Crystal record: MgRe6Al2GaAs3 (P-6m2)

MgRe6Al2GaAs3 was modelled from MgMn6Ga3As3 (P-6m2; itself made from MgMn6Sn6 by substitution) by replacing 66.7% of the Ga by Al in an ordered pattern, then replacing Mn by Re.

VASP relaxed the cell in PBE, with PBE PAW potentials (Mg, Al, Ga_d, As, Re), a 500 eV cutoff, Gaussian smearing of 0.1 eV. That geometry also served for SCAN (VASP). A copy was also relaxed with the machine-learned potential PET-OMat-S.

Computing times, on virtual CPUs of a shared server
Method | k-points | One run
PBE (VASP) | 8×8×4 | 4.7 min on 1 CPU
SCAN (VASP) | 8×8×4 | 13 min on 2 CPUs
PET-OMat-S | n/a | under 1 s on 1 CPU
One run is the wall time to compute the 13-atom cell from scratch, at fixed geometry with those k-points, plus any analysis of its bands, orbitals and charges, which differs between methods.

A machine-learned potential finds that this structure, once disturbed, distorts and gains at least 30 meV per atom. The density of states is a broadened average over interpolated bands, and can be 20% or more from the value at the Fermi level itself.

{"space_group": "P-6m2 (No. 187)", "abc_angstrom": [5.31, 5.31, 8.808], "angles": [90, 90, 120], "sites": [["Mg", "1a", 0, 0, 0], ["Re", "6n", 0.0029, 0.5014, 0.2461], ["Al", "1c", 0.3333, 0.6667, 0], ["Al", "1f", 0.6667, 0.3333, 0.5], ["Ga", "1d", 0.3333, 0.6667, 0.5], ["As", "2g", 0, 0, 0.3404], ["As", "1e", 0.6667, 0.3333, 0]]}

Property | Method and value
Formation energy (eV/atom) | PBE gives 0.198, PET-OMat-S gives 0.216
Volume per atom (Å³) | PBE gives 16.55, PET-OMat-S gives 16.55
Density of states within 0.4 eV of E_F (states/eV per atom) | PBE gives 0.69, SCAN gives 0.62

It has no band gap in PBE, and the states at the Fermi level are mainly Re d.

At 0 K, PET-OMat-S finds it unstable, with imaginary vibration at the zone centre (down to 55i cm⁻¹). In PBE it is unstable against its elements.